Relaxed structures: Cs3IrO4

In Cs3IrO4, one O atom in 16 was replaced by N, S or Cl. All runs used one cell of 32 atoms, in which the atoms and the lattice relaxed.

Cs3IrO4 (I4/mmm), spin-polarized, relaxed in r2SCAN:
{"group": "I4/mmm", "cell": {"a": 6.824, "c": 7.861}, "sites": [["Cs", "2a", 0, 0, 0], ["Cs", "4d", 0, 0.5, 0.25], ["Ir", "2b", 0, 0, 0.5], ["O", "8h", 0.1921, 0.1921, 0.5]]}

Cs3IrO4 (I4/mmm), spin-polarized, relaxed in PBEsol:
{"group": "I4/mmm", "cell": {"a": 6.753, "c": 7.744}, "sites": [["Cs", "2a", 0, 0, 0], ["Cs", "4d", 0, 0.5, 0.25], ["Ir", "2b", 0, 0, 0.5], ["O", "8h", 0.1941, 0.1941, 0.5]]}

Cs3IrO4 (I4/mmm), spin-polarized, relaxed in r2SCAN+D3(BJ)-ATM:
{"group": "I4/mmm", "cell": {"a": 6.806, "c": 7.785}, "sites": [["Cs", "2a", 0, 0, 0], ["Cs", "4d", 0, 0.5, 0.25], ["Ir", "2b", 0, 0, 0.5], ["O", "8h", 0.1925, 0.1925, 0.5]]}

Cs3IrO4 (I4/mmm), spin-polarized, relaxed in HSE06:
{"group": "I4/mmm", "cell": {"a": 6.821, "c": 8.022}, "sites": [["Cs", "2a", 0, 0, 0], ["Cs", "4d", 0, 0.5, 0.25], ["Ir", "2b", 0, 0, 0.5], ["O", "8h", 0.1908, 0.1908, 0.5]]}

N substituting for O in Cs3IrO4 (I4/mmm), 1 in 16, spin-polarized, relaxed in r2SCAN:
{"group": "Imm2", "cell": {"a": 9.671, "b": 15.715, "c": 9.676}, "sites": [["Cs", "2a", 0, 0, 0.9897], ["Cs", "2b", 0, 0.5, 0.0015], ["Cs", "4d", 0, 0.2487, 0.4986], ["Cs", "8e", 0.2444, 0.3743, 0.7501], ["Cs", "8e", 0.2488, 0.3752, 0.2486], ["Ir", "2a", 0, 0, 0.4929], ["Ir", "2b", 0, 0.5, 0.5004], ["Ir", "4d", 0, 0.2483, 0.0004], ["N", "2a", 0, 0, 0.3157], ["O", "2a", 0, 0, 0.6864], ["O", "2b", 0, 0.5, 0.3091], ["O", "2b", 0, 0.5, 0.6923], ["O", "4c", 0.1917, 0.5, 0.501], ["O", "4c", 0.1963, 0, 0.5077], ["O", "4d", 0, 0.2459, 0.1919], ["O", "4d", 0, 0.25, 0.8085], ["O", "8e", 0.1917, 0.2486, 0.0002]]}

N substituting for O in Cs3IrO4 (I4/mmm), 1 in 16, spin-polarized, relaxed in PBEsol (doubtful):
{"group": "Imm2", "cell": {"a": 9.568, "b": 15.464, "c": 9.575}, "sites": [["Cs", "2a", 0, 0, 0.9899], ["Cs", "2b", 0, 0.5, 0.0015], ["Cs", "4d", 0, 0.2489, 0.4988], ["Cs", "8e", 0.2448, 0.3746, 0.7503], ["Cs", "8e", 0.2487, 0.3752, 0.2486], ["Ir", "2a", 0, 0, 0.4928], ["Ir", "2b", 0, 0.5, 0.5005], ["Ir", "4d", 0, 0.2484, 0.0003], ["N", "2a", 0, 0, 0.3129], ["O", "2a", 0, 0, 0.6882], ["O", "2b", 0, 0.5, 0.3071], ["O", "2b", 0, 0.5, 0.6944], ["O", "4c", 0.1937, 0.5, 0.501], ["O", "4c", 0.1981, 0, 0.5077], ["O", "4d", 0, 0.2458, 0.1938], ["O", "4d", 0, 0.2503, 0.8065], ["O", "8e", 0.1937, 0.2487, 0.0002]]}

N substituting for O in Cs3IrO4 (I4/mmm), 1 in 16, spin-polarized, relaxed in r2SCAN+D3(BJ)-ATM:
{"group": "Imm2", "cell": {"a": 9.645, "b": 15.562, "c": 9.649}, "sites": [["Cs", "2a", 0, 0, 0.9896], ["Cs", "2b", 0, 0.5, 0.0016], ["Cs", "4d", 0, 0.2488, 0.4988], ["Cs", "8e", 0.2446, 0.3744, 0.7502], ["Cs", "8e", 0.2488, 0.3751, 0.2486], ["Ir", "2a", 0, 0, 0.4925], ["Ir", "2b", 0, 0.5, 0.5004], ["Ir", "4d", 0, 0.2482, 0.0005], ["N", "2a", 0, 0, 0.3148], ["O", "2a", 0, 0, 0.6864], ["O", "2b", 0, 0.5, 0.3086], ["O", "2b", 0, 0.5, 0.6927], ["O", "4c", 0.1921, 0.5, 0.501], ["O", "4c", 0.1967, 0, 0.5072], ["O", "4d", 0, 0.2458, 0.1925], ["O", "4d", 0, 0.2499, 0.8082], ["O", "8e", 0.1921, 0.2486, 0.0004]]}

N substituting for O in Cs3IrO4 (I4/mmm), 1 in 16, spin-polarized, relaxed in HSE06 (doubtful):
{"group": "Imm2", "cell": {"a": 9.668, "b": 16.042, "c": 9.669}, "sites": [["Cs", "2a", 0, 0, 0.9893], ["Cs", "2b", 0, 0.5, 0.0016], ["Cs", "4d", 0, 0.2477, 0.4976], ["Cs", "8e", 0.2434, 0.3738, 0.7494], ["Cs", "8e", 0.249, 0.3756, 0.2482], ["Ir", "2a", 0, 0, 0.4947], ["Ir", "2b", 0, 0.5, 0.5006], ["Ir", "4d", 0, 0.2482, 0], ["N", "2a", 0, 0, 0.3191], ["O", "2a", 0, 0, 0.687], ["O", "2b", 0, 0.5, 0.3106], ["O", "2b", 0, 0.5, 0.6913], ["O", "4c", 0.1904, 0.5, 0.5014], ["O", "4c", 0.1956, 0, 0.5096], ["O", "4d", 0, 0.2451, 0.1901], ["O", "4d", 0, 0.2508, 0.8094], ["O", "8e", 0.1903, 0.2486, 0.9998]]}

S substituting for O in Cs3IrO4 (I4/mmm), 1 in 16, spin-polarized, relaxed in r2SCAN:
{"group": "Imm2", "cell": {"a": 9.622, "b": 15.952, "c": 10.014}, "sites": [["Cs", "2a", 0, 0, 0.9999], ["Cs", "2b", 0, 0.5, 0.9975], ["Cs", "4d", 0, 0.2252, 0.4845], ["Cs", "8e", 0.2307, 0.3675, 0.7283], ["Cs", "8e", 0.2426, 0.3735, 0.2599], ["Ir", "2a", 0, 0, 0.5441], ["Ir", "2b", 0, 0.5, 0.4956], ["Ir", "4d", 0, 0.2507, 0.9955], ["O", "2a", 0, 0, 0.7272], ["O", "2b", 0, 0.5, 0.3102], ["O", "2b", 0, 0.5, 0.6817], ["O", "4c", 0.1896, 0, 0.5316], ["O", "4c", 0.1921, 0.5, 0.4962], ["O", "4d", 0, 0.2454, 0.8099], ["O", "4d", 0, 0.2524, 0.1809], ["O", "8e", 0.1929, 0.2521, 0.995], ["S", "2a", 0, 0, 0.3137]]}

S substituting for O in Cs3IrO4 (I4/mmm), 1 in 16, spin-polarized, relaxed in PBEsol:
{"group": "Imm2", "cell": {"a": 9.515, "b": 15.722, "c": 9.908}, "sites": [["Cs", "2a", 0, 0, 0.0008], ["Cs", "2b", 0, 0.5, 0.9969], ["Cs", "4d", 0, 0.2243, 0.4844], ["Cs", "8e", 0.2314, 0.3673, 0.7273], ["Cs", "8e", 0.2427, 0.374, 0.26], ["Ir", "2a", 0, 0, 0.544], ["Ir", "2b", 0, 0.5, 0.496], ["Ir", "4d", 0, 0.2506, 0.9948], ["O", "2a", 0, 0, 0.7297], ["O", "2b", 0, 0.5, 0.3087], ["O", "2b", 0, 0.5, 0.6841], ["O", "4c", 0.1925, 0, 0.5344], ["O", "4c", 0.1943, 0.5, 0.4968], ["O", "4d", 0, 0.2464, 0.8072], ["O", "4d", 0, 0.2512, 0.1822], ["O", "8e", 0.1949, 0.2519, 0.9943], ["S", "2a", 0, 0, 0.3135]]}

S substituting for O in Cs3IrO4 (I4/mmm), 1 in 16, spin-polarized, relaxed in r2SCAN+D3(BJ)-ATM:
{"group": "Imm2", "cell": {"a": 9.608, "b": 15.773, "c": 9.968}, "sites": [["Cs", "2a", 0, 0, 0.0024], ["Cs", "2b", 0, 0.5, 0.0022], ["Cs", "4d", 0, 0.2275, 0.5139], ["Cs", "8e", 0.2312, 0.3679, 0.2696], ["Cs", "8e", 0.2429, 0.3736, 0.741], ["Ir", "2a", 0, 0, 0.459], ["Ir", "2b", 0, 0.5, 0.5042], ["Ir", "4d", 0, 0.2504, 0.0038], ["O", "2a", 0, 0, 0.2752], ["O", "2b", 0, 0.5, 0.3173], ["O", "2b", 0, 0.5, 0.6904], ["O", "4c", 0.19, 0, 0.4711], ["O", "4c", 0.1923, 0.5, 0.5036], ["O", "4d", 0, 0.2448, 0.1901], ["O", "4d", 0, 0.2523, 0.8176], ["O", "8e", 0.1931, 0.2519, 0.0043], ["S", "2a", 0, 0, 0.6894]]}

S substituting for O in Cs3IrO4 (I4/mmm), 1 in 16, spin-polarized, relaxed in HSE06:
{"group": "Imm2", "cell": {"a": 9.581, "b": 16.297, "c": 10.071}, "sites": [["Cs", "2a", 0, 0, 0.0054], ["Cs", "2b", 0, 0.5, 0.9964], ["Cs", "4d", 0, 0.2195, 0.481], ["Cs", "8e", 0.23, 0.3671, 0.7237], ["Cs", "8e", 0.2414, 0.3728, 0.2626], ["Ir", "2a", 0, 0, 0.5516], ["Ir", "2b", 0, 0.5, 0.4948], ["Ir", "4d", 0, 0.2513, 0.9945], ["O", "2a", 0, 0, 0.7321], ["O", "2b", 0, 0.5, 0.3118], ["O", "2b", 0, 0.5, 0.6784], ["O", "4c", 0.1875, 0, 0.5348], ["O", "4c", 0.1914, 0.5, 0.4954], ["O", "4d", 0, 0.2472, 0.8114], ["O", "4d", 0, 0.2526, 0.1774], ["O", "8e", 0.1923, 0.2521, 0.9939], ["S", "2a", 0, 0, 0.3197]]}

Cl substituting for O in Cs3IrO4 (I4/mmm), 1 in 16, spin-polarized, relaxed in r2SCAN:
{"group": "Imm2", "cell": {"a": 9.579, "b": 15.894, "c": 10.079}, "sites": [["Cl", "2a", 0, 0, 0.3017], ["Cs", "2a", 0, 0, 0.995], ["Cs", "2b", 0, 0.5, 0.9987], ["Cs", "4d", 0, 0.2222, 0.4849], ["Cs", "8e", 0.2305, 0.3675, 0.7286], ["Cs", "8e", 0.2444, 0.3738, 0.26], ["Ir", "2a", 0, 0, 0.5525], ["Ir", "2b", 0, 0.5, 0.4965], ["Ir", "4d", 0, 0.2504, 0.9968], ["O", "2a", 0, 0, 0.7341], ["O", "2b", 0, 0.5, 0.3124], ["O", "2b", 0, 0.5, 0.6818], ["O", "4c", 0.1865, 0, 0.5214], ["O", "4c", 0.1929, 0.5, 0.4979], ["O", "4d", 0, 0.2484, 0.8121], ["O", "4d", 0, 0.2486, 0.181], ["O", "8e", 0.1938, 0.2517, 0.9961]]}

Cl substituting for O in Cs3IrO4 (I4/mmm), 1 in 16, spin-polarized, relaxed in PBEsol (doubtful):
{"group": "Imm2", "cell": {"a": 9.474, "b": 15.7, "c": 9.955}, "sites": [["Cl", "2a", 0, 0, 0.3049], ["Cs", "2a", 0, 0, 0.9982], ["Cs", "2b", 0, 0.5, 0.998], ["Cs", "4d", 0, 0.221, 0.484], ["Cs", "8e", 0.2302, 0.3667, 0.7258], ["Cs", "8e", 0.2442, 0.3737, 0.2618], ["Ir", "2a", 0, 0, 0.5534], ["Ir", "2b", 0, 0.5, 0.4967], ["Ir", "4d", 0, 0.2508, 0.9958], ["O", "2a", 0, 0, 0.7375], ["O", "2b", 0, 0.5, 0.31], ["O", "2b", 0, 0.5, 0.6843], ["O", "4c", 0.1881, 0, 0.5239], ["O", "4c", 0.1953, 0.5, 0.498], ["O", "4d", 0, 0.2484, 0.1825], ["O", "4d", 0, 0.249, 0.8087], ["O", "8e", 0.1961, 0.2522, 0.9952]]}

Cl substituting for O in Cs3IrO4 (I4/mmm), 1 in 16, spin-polarized, relaxed in r2SCAN+D3(BJ)-ATM:
{"group": "Imm2", "cell": {"a": 9.567, "b": 15.722, "c": 10.026}, "sites": [["Cl", "2a", 0, 0, 0.2991], ["Cs", "2a", 0, 0, 0.9931], ["Cs", "2b", 0, 0.5, 0.999], ["Cs", "4d", 0, 0.225, 0.4866], ["Cs", "8e", 0.2311, 0.368, 0.7311], ["Cs", "8e", 0.2446, 0.3739, 0.2589], ["Ir", "2a", 0, 0, 0.5493], ["Ir", "2b", 0, 0.5, 0.4967], ["Ir", "4d", 0, 0.2503, 0.9974], ["O", "2a", 0, 0, 0.7317], ["O", "2b", 0, 0.5, 0.3116], ["O", "2b", 0, 0.5, 0.6828], ["O", "4c", 0.1869, 0, 0.5183], ["O", "4c", 0.193, 0.5, 0.4981], ["O", "4d", 0, 0.2478, 0.8118], ["O", "4d", 0, 0.2489, 0.1825], ["O", "8e", 0.1939, 0.2516, 0.9968]]}

Cl substituting for O in Cs3IrO4 (I4/mmm), 1 in 16, spin-polarized, relaxed in HSE06:
{"group": "Imm2", "cell": {"a": 9.527, "b": 16.244, "c": 10.164}, "sites": [["Cl", "2a", 0, 0, 0.3069], ["Cs", "2a", 0, 0, 0.9986], ["Cs", "2b", 0, 0.5, 0.9972], ["Cs", "4d", 0, 0.2162, 0.4801], ["Cs", "8e", 0.2291, 0.3665, 0.7229], ["Cs", "8e", 0.2444, 0.3738, 0.2624], ["Ir", "2a", 0, 0, 0.5595], ["Ir", "2b", 0, 0.5, 0.496], ["Ir", "4d", 0, 0.2508, 0.9961], ["O", "2a", 0, 0, 0.7389], ["O", "2b", 0, 0.5, 0.315], ["O", "2b", 0, 0.5, 0.6784], ["O", "4c", 0.1856, 0, 0.5276], ["O", "4c", 0.1923, 0.5, 0.4977], ["O", "4d", 0, 0.2475, 0.1774], ["O", "4d", 0, 0.2508, 0.8145], ["O", "8e", 0.1934, 0.2514, 0.9954]]}
